Relaxed structures: CaPd2

In CaPd2, one Pd atom in 16 was replaced by Ni or Cd. All runs used one cell of 24 atoms, in which the atoms and the lattice relaxed.

CaPd2 (Fd-3m), relaxed in LAK (VASP):
{"group": "Fd-3m", "origin": 2, "cell": {"a": 7.852}, "sites": [["Ca", "8a", 0.125, 0.125, 0.125], ["Pd", "16d", 0, 0, 0.5]]}

Ni substituting for Pd in CaPd2 (Fd-3m), 1 in 16, relaxed in PBE (VASP):
{"group": "R-3m", "cell": {"a": 10.959, "c": 13.222}, "sites": [["Ca", "6c", 0, 0, 0.3733], ["Ca", "18h", 0.0004, 0.5002, 0.3747], ["Ni", "3a", 0, 0, 0], ["Pd", "9e", 0, 0.5, 0], ["Pd", "18g", 0, 0.25, 0.5], ["Pd", "18h", 0.083, 0.166, 0.1599]]}

Cd substituting for Pd in CaPd2 (Fd-3m), 1 in 16, relaxed in PBE (VASP):
{"group": "R-3m", "cell": {"a": 11.048, "c": 13.392}, "sites": [["Ca", "6c", 0, 0, 0.3769], ["Ca", "18h", 0.0086, 0.5043, 0.3751], ["Cd", "3a", 0, 0, 0], ["Pd", "9e", 0, 0.5, 0], ["Pd", "18g", 0, 0.2497, 0.5], ["Pd", "18h", 0.0843, 0.1686, 0.1659]]}

Cd substituting for Pd in CaPd2 (Fd-3m), 1 in 16, relaxed in LAK (VASP):
{"group": "R-3m", "cell": {"a": 11.235, "c": 13.558}, "sites": [["Ca", "6c", 0, 0, 0.3777], ["Ca", "18h", 0.0094, 0.5047, 0.3738], ["Cd", "3a", 0, 0, 0], ["Pd", "9e", 0, 0.5, 0], ["Pd", "18g", 0, 0.2497, 0.5], ["Pd", "18h", 0.0843, 0.1685, 0.1654]]}
